Relaxed structures: Fe6GaSi

In Fe6GaSi, one Ga atom in 4 was replaced by Li, Al or In. All runs used one cell of 32 atoms, in which the atoms and the lattice relaxed.

Li substituting for Ga in Fe6GaSi (P4/mmm), 1 in 4, spin-polarized, relaxed in PBEsol:
{"group": "I4/mmm", "cell": {"a": 7.906, "c": 11.174}, "sites": [["Fe", "4d", 0, 0.5, 0.25], ["Fe", "4e", 0, 0, 0.2503], ["Fe", "8h", 0.2499, 0.2499, 0.5], ["Fe", "16n", 0, 0.2468, 0.3722], ["Fe", "16n", 0, 0.2507, 0.1305], ["Ga", "2a", 0, 0, 0], ["Ga", "4c", 0, 0.5, 0], ["Li", "2b", 0, 0, 0.5], ["Si", "8f", 0.25, 0.25, 0.25]]}

Al substituting for Ga in Fe6GaSi (P4/mmm), 1 in 4, spin-polarized, relaxed in PBEsol:
{"group": "I4/mmm", "cell": {"a": 7.906, "c": 11.222}, "sites": [["Al", "2a", 0, 0, 0], ["Fe", "4d", 0, 0.5, 0.25], ["Fe", "4e", 0, 0, 0.2493], ["Fe", "8h", 0.2496, 0.2496, 0], ["Fe", "16n", 0, 0.2498, 0.3704], ["Fe", "16n", 0, 0.2501, 0.1295], ["Ga", "2b", 0, 0, 0.5], ["Ga", "4c", 0, 0.5, 0], ["Si", "8f", 0.25, 0.25, 0.25]]}

In substituting for Ga in Fe6GaSi (P4/mmm), 1 in 4, spin-polarized, relaxed in PBEsol:
{"group": "I4/mmm", "cell": {"a": 7.944, "c": 11.33}, "sites": [["Fe", "4d", 0, 0.5, 0.25], ["Fe", "4e", 0, 0, 0.2508], ["Fe", "8h", 0.2488, 0.2488, 0.5], ["Fe", "16n", 0, 0.2494, 0.3708], ["Fe", "16n", 0, 0.2566, 0.1338], ["Ga", "2b", 0, 0, 0.5], ["Ga", "4c", 0, 0.5, 0], ["In", "2a", 0, 0, 0], ["Si", "8f", 0.25, 0.25, 0.25]]}
